Relaxed structures: Mg2As2O7

Biaxial strain was applied to Mg2As2O7 in the (010) plane. Positive strain is tensile. The atoms and the rest of the lattice relaxed, so that the only stress is the imposed one.

Mg2As2O7 (C2/m), -3% biaxial strain in the (010) plane, relaxed in PBE:
{"group": "C2/m", "cell": {"a": 6.448, "b": 8.933, "c": 4.685, "beta": 103.57}, "sites": [["As", "4i", 0.2376, 0, 0.8906], ["Mg", "4h", 0, 0.3112, 0.5], ["O", "2a", 0, 0, 0], ["O", "4i", 0.0912, 0.5, 0.7719], ["O", "8j", 0.2323, 0.1619, 0.7022]]}

Mg2As2O7 (C2/m), -1.5% biaxial strain in the (010) plane, relaxed in PBE:
{"group": "C2/m", "cell": {"a": 6.548, "b": 8.789, "c": 4.757, "beta": 103.57}, "sites": [["As", "4i", 0.2358, 0, 0.8955], ["Mg", "4h", 0, 0.3112, 0.5], ["O", "2a", 0, 0, 0], ["O", "4i", 0.0941, 0.5, 0.7734], ["O", "8j", 0.233, 0.1628, 0.7049]]}

Mg2As2O7 (C2/m), +1.5% biaxial strain in the (010) plane, relaxed in PBE:
{"group": "C2/m", "cell": {"a": 6.747, "b": 8.534, "c": 4.902, "beta": 103.57}, "sites": [["As", "4i", 0.2328, 0, 0.904], ["Mg", "4h", 0, 0.3104, 0.5], ["O", "2a", 0, 0, 0], ["O", "4i", 0.0991, 0.5, 0.7761], ["O", "8j", 0.2331, 0.1646, 0.7106]]}

Mg2As2O7 (C2/m), +3% biaxial strain in the (010) plane, relaxed in PBE:
{"group": "C2/m", "cell": {"a": 6.847, "b": 8.425, "c": 4.974, "beta": 103.57}, "sites": [["As", "4i", 0.2314, 0, 0.9078], ["Mg", "4h", 0, 0.3097, 0.5], ["O", "2a", 0, 0, 0], ["O", "4i", 0.1013, 0.5, 0.7775], ["O", "8j", 0.2327, 0.1654, 0.7135]]}

Mg2As2O7 (C2/m), +3% biaxial strain in the (010) plane, other dimensions held, relaxed in PBE:
{"group": "C2/m", "cell": {"a": 6.847, "b": 8.656, "c": 4.974, "beta": 103.57}, "sites": [["As", "4i", 0.2304, 0, 0.9042], ["Mg", "4h", 0, 0.3111, 0.5], ["O", "2a", 0, 0, 0], ["O", "4i", 0.1023, 0.5, 0.7793], ["O", "8j", 0.2312, 0.1623, 0.7109]]}
